Computed properties of K4TlF5 (I4)

This crystal was derived from Rb4TlF5 (I4) by replacing Rb by K.

r2SCAN: meta-GGA DFT (our DFT code), gave the structure
HSE06: hybrid DFT (our DFT code), at the r2SCAN geometry
PBEsol: plane-wave DFT (our DFT code), relaxed for itself
PET-MAD-S 1.6: machine-learned potential, relaxed for itself

Computing times, on virtual CPUs of a shared AMD EPYC server
Method | k-points | One run
r2SCAN (our DFT code) | 5×5×5 | 41 s on 1 CPU
PBEsol (our DFT code) | 5×5×5 | 30 s on 1 CPU
LMBJ (VASP) | 5×5×5 | not given
HSE06 (our DFT code) | 3×3×3 | 37 s on 1 CPU
HISS (our DFT code) | 3×3×3 | 44 s on 1 CPU
HSE06+BSE (VASP) | 4×4×4 | not given
PET-MAD-S 1.6 | n/a | under 1 s on 1 CPU
One run is the wall time to compute the 10-atom cell from scratch, at fixed geometry with those k-points, plus any analysis of its bands, orbitals and charges, which differs between methods. The time of a method with +BSE in its name includes its semilocal bands and screening, but not the run whose gap it borrows.

The relaxed crystal lies within 0.1 Å of the higher symmetry I4/m. In a test of crystals so near a higher symmetry, about one in twenty had stopped over 1 meV per atom short of its minimum. Spin-orbit coupling is left out of the properties listed below, though the crystal holds Tl. A review of the runs doubts the mean electronic permittivity and band gap from r2SCAN (our DFT code), as the cell's symmetry or starting geometry may have kept it from a lower structure.

The crystal is tetragonal (I4). Its primitive cell in extended XYZ format, in Å:
10
Lattice="-4.2474 4.2474 2.6872 4.2474 -4.2474 2.6872 4.2474 4.2474 -2.6872" pbc="T T T"
F 0 0 5.316
F 2.617 0.879 2.656
F 5.126 1.63 -0.031
F 1.63 3.369 -0.031
F -0.879 2.617 2.656
K 2.557 0.873 -0.032
K 0.873 5.938 -0.032
K 1.691 3.374 2.655
K 3.374 -1.691 2.655
Tl 0 0 2.65

K has 6 F at 2.63 to 2.70 Å; Tl has 6 F at 2.67 to 2.76 Å.

Property | r2SCAN | HSE06 | PBEsol | PET-MAD-S 1.6
Band gap (eV) | 4.85 | 5.63 | 4.33 | n/a
Formation energy (eV/atom) | −2.707 | n/a | −2.499 | −2.746
Volume per atom (Å³) | 19.39 | n/a | 19.22 | 19.44
Bulk modulus (GPa) | n/a | n/a | 34 | 34
Harmonic-mean electron mass (m_e) | 1.057 | n/a | 1.041 | n/a
Mean electronic permittivity | 2.32 | n/a | 2.45 | n/a
Shear modulus (GPa) | n/a | n/a | 17 | 18

In r2SCAN the gap is indirect; the valence edge is mainly F p and Tl s; the conduction edge is mainly Tl p and K s. Excitons were added by the Bethe-Salpeter equation (HSE06+BSE, in VASP), on PBEsol bands moved rigidly to the gap of HSE06. In tests, such excitons' binding energies lay up to 35% above those of published calculations. The ions are held still. In a polar crystal their screening weakens the real binding, at times severalfold if it is well under 1 eV. The equation's k-mesh and limited bands can put its refractive index 5% off, or 10% near the absorption edge. HSE06's gap is often 1 to 3 eV too narrow in a wide-gap crystal, and about 1 eV in a thin film, which puts the excitons too low by as much, and an index up to 15% too high. In HSE06+BSE, the lowest direct exciton's binding energy is 1.78 eV, the lowest bright exciton's energy is 3.96 eV and the mean refractive index at 589 nm is 1.74. The binding energy counts from the smallest direct gap, and that exciton is bright.

At 0 K, r2SCAN finds it unstable, with imaginary vibration at the zone centre (down to 32i cm⁻¹), though PBEsol finds no imaginary vibration at the zone centre.